Relaxed structures: Hf3Ti2N5

One point defect at a time was put into Hf3Ti2N5: Hf vacancy (site 2 of 2); H interstitial. The perfect cell has 50 atoms. Its lattice was held, and the atoms relaxed.

Hf3Ti2N5 (I4/mmm), relaxed in r2SCAN+D3(BJ)-ATM:
{"group": "I4/mmm", "cell": {"a": 3.121, "c": 22.205}, "sites": [["Hf", "2a", 0, 0, 0], ["Hf", "4e", 0, 0, 0.1956], ["N", "2b", 0, 0, 0.5], ["N", "4e", 0, 0, 0.0985], ["N", "4e", 0, 0, 0.3004], ["Ti", "4e", 0, 0, 0.4005]]}

A neutral Hf vacancy (site 2 of 2) in Hf3Ti2N5 (I4/mmm), 50-atom cell, relaxed in r2SCAN:
{"group": "I4", "cell": {"a": 6.994, "c": 22.256}, "sites": [["Hf", "2a", 0, 0, 0.0044], ["Hf", "2a", 0, 0, 0.197], ["Hf", "8c", 0.0966, 0.2962, 0.6986], ["Hf", "8c", 0.1015, 0.3005, 0.4988], ["Hf", "8c", 0.1188, 0.3042, 0.3043], ["N", "2a", 0, 0, 0.1009], ["N", "2a", 0, 0, 0.301], ["N", "2a", 0, 0, 0.4995], ["N", "2a", 0, 0, 0.6936], ["N", "2a", 0, 0, 0.9023], ["N", "8c", 0.0998, 0.3, 0.9994], ["N", "8c", 0.0998, 0.2993, 0.1999], ["N", "8c", 0.1008, 0.297, 0.4005], ["N", "8c", 0.1014, 0.3015, 0.5993], ["N", "8c", 0.1019, 0.3134, 0.801], ["Ti", "2a", 0, 0, 0.3995], ["Ti", "2a", 0, 0, 0.5973], ["Ti", "8c", 0.0882, 0.2819, 0.8983], ["Ti", "8c", 0.1127, 0.3068, 0.1001]]}

A neutral Hf vacancy (site 2 of 2) in Hf3Ti2N5 (I4/mmm), 50-atom cell, relaxed in PBEsol:
{"group": "I4", "cell": {"a": 6.958, "c": 22.082}, "sites": [["Hf", "2a", 0, 0, 0.0034], ["Hf", "2a", 0, 0, 0.1977], ["Hf", "8c", 0.0969, 0.2963, 0.6989], ["Hf", "8c", 0.101, 0.3004, 0.4992], ["Hf", "8c", 0.1171, 0.3037, 0.3037], ["N", "2a", 0, 0, 0.1007], ["N", "2a", 0, 0, 0.3015], ["N", "2a", 0, 0, 0.4993], ["N", "2a", 0, 0, 0.6937], ["N", "2a", 0, 0, 0.9013], ["N", "8c", 0.0997, 0.2996, 0.1994], ["N", "8c", 0.1, 0.3001, 0.9995], ["N", "8c", 0.1003, 0.3003, 0.5994], ["N", "8c", 0.1012, 0.3113, 0.8015], ["N", "8c", 0.1013, 0.2979, 0.4005], ["Ti", "2a", 0, 0, 0.3999], ["Ti", "2a", 0, 0, 0.5972], ["Ti", "8c", 0.0893, 0.284, 0.8984], ["Ti", "8c", 0.1051, 0.3029, 0.1]]}

A neutral H interstitial in Hf3Ti2N5 (I4/mmm), 50-atom cell, relaxed in r2SCAN:
{"group": "I-4", "cell": {"a": 6.994, "c": 22.256}, "sites": [["H", "2c", 0, 0.5, 0.25], ["Hf", "2b", 0, 0, 0.5], ["Hf", "4e", 0, 0, 0.305], ["Hf", "8g", 0.0975, 0.3036, 0.1963], ["Hf", "8g", 0.0979, 0.3003, 0.8046], ["Hf", "8g", 0.0994, 0.2999, 0.0003], ["N", "2a", 0, 0, 0], ["N", "4e", 0, 0, 0.1995], ["N", "4e", 0, 0, 0.4017], ["N", "8g", 0.0998, 0.3019, 0.0993], ["N", "8g", 0.1002, 0.2989, 0.9017], ["N", "8g", 0.1002, 0.2997, 0.5], ["N", "8g", 0.1013, 0.2986, 0.6995], ["N", "8g", 0.1069, 0.2886, 0.3061], ["Ti", "4e", 0, 0, 0.0994], ["Ti", "8g", 0.0993, 0.3034, 0.5988], ["Ti", "8g", 0.103, 0.2975, 0.4016]]}

A neutral H interstitial in Hf3Ti2N5 (I4/mmm), 50-atom cell, relaxed in PBEsol:
{"group": "I-4", "cell": {"a": 6.958, "c": 22.082}, "sites": [["H", "2c", 0, 0.5, 0.25], ["Hf", "2b", 0, 0, 0.5], ["Hf", "4e", 0, 0, 0.3043], ["Hf", "8g", 0.0981, 0.3026, 0.1967], ["Hf", "8g", 0.0982, 0.3004, 0.8039], ["Hf", "8g", 0.0995, 0.2999, 0.0003], ["N", "2a", 0, 0, 0], ["N", "4e", 0, 0, 0.199], ["N", "4e", 0, 0, 0.4015], ["N", "8g", 0.1, 0.2991, 0.9015], ["N", "8g", 0.1, 0.3017, 0.0994], ["N", "8g", 0.1001, 0.2997, 0.5001], ["N", "8g", 0.1011, 0.2988, 0.6989], ["N", "8g", 0.106, 0.2899, 0.3061], ["Ti", "4e", 0, 0, 0.0992], ["Ti", "8g", 0.0994, 0.3028, 0.5988], ["Ti", "8g", 0.1029, 0.2977, 0.4017]]}

A neutral H interstitial in Hf3Ti2N5 (I4/mmm), 50-atom cell, relaxed in r2SCAN+D3(BJ)-ATM:
{"group": "I-4", "cell": {"a": 6.98, "c": 22.205}, "sites": [["H", "2c", 0, 0.5, 0.25], ["Hf", "2b", 0, 0, 0.5], ["Hf", "4e", 0, 0, 0.3049], ["Hf", "8g", 0.0976, 0.3035, 0.1964], ["Hf", "8g", 0.0979, 0.3003, 0.8045], ["Hf", "8g", 0.0994, 0.2999, 0.0003], ["N", "2a", 0, 0, 0], ["N", "4e", 0, 0, 0.1995], ["N", "4e", 0, 0, 0.4017], ["N", "8g", 0.0999, 0.3019, 0.0993], ["N", "8g", 0.1002, 0.2989, 0.9017], ["N", "8g", 0.1002, 0.2997, 0.5], ["N", "8g", 0.1013, 0.2986, 0.6994], ["N", "8g", 0.1068, 0.2887, 0.3061], ["Ti", "4e", 0, 0, 0.0994], ["Ti", "8g", 0.0994, 0.3031, 0.5988], ["Ti", "8g", 0.1029, 0.2977, 0.4016]]}
